Crystal record: Mo6CoCu (Pm-3)

The starting structure is that of Mo3Pt (Pm-3n), with Pt replaced by equal parts of Co and Cu in one ordered arrangement.

VASP relaxed the cell in PBEsol, with PBE PAW potentials (Co, Cu, Mo_sv), a 500 eV cutoff, Gaussian smearing of 0.1 eV. A copy was also relaxed with the machine-learned potential MACE-MPA-0 and MS2 (VASP).

Computing times, on virtual CPUs of a shared Intel Xeon server
Method | k-points | One run
PBEsol (VASP) | 8×8×8 | 1.7 min on 2 CPUs
MS2 (VASP) | 8×8×8 | 3.1 min on 6 CPUs
MACE-MPA-0 | n/a | under 1 s on 1 CPU
One run is the wall time to compute the 8-atom cell from scratch, at fixed geometry with those k-points, plus any analysis of its bands, orbitals and charges, which differs between methods.

The properties listed below are for a state with no moment on Co. The density of states is a broadened average over interpolated bands, and can be 20% or more from the value at the Fermi level itself.

Cubic, Pm-3 (No. 200), with a = 4.843 Å
Co 1a (0, 0, 0)
Cu 1b (1/2, 1/2, 1/2)
Mo 6f (0, 1/2, 0.249)

Property | Method and value
Formation energy (eV/atom) | PBEsol gives 0.102, MACE-MPA-0 gives 0.082, MS2 gives 0.160
Volume per atom (Å³) | PBEsol gives 14.20, MACE-MPA-0 gives 14.93, MS2 gives 14.33
Bulk modulus (GPa) | MACE-MPA-0 gives 263
Density of states at E_F (states/eV per atom) | PBEsol gives 1.23, MS2 gives 1.21

It has no band gap in PBEsol, and the states at the Fermi level are mainly Mo d and Co d.

At 0 K, MACE-MPA-0 finds no imaginary vibration in a supercell of 64 atoms. In PBEsol it is unstable against its elements.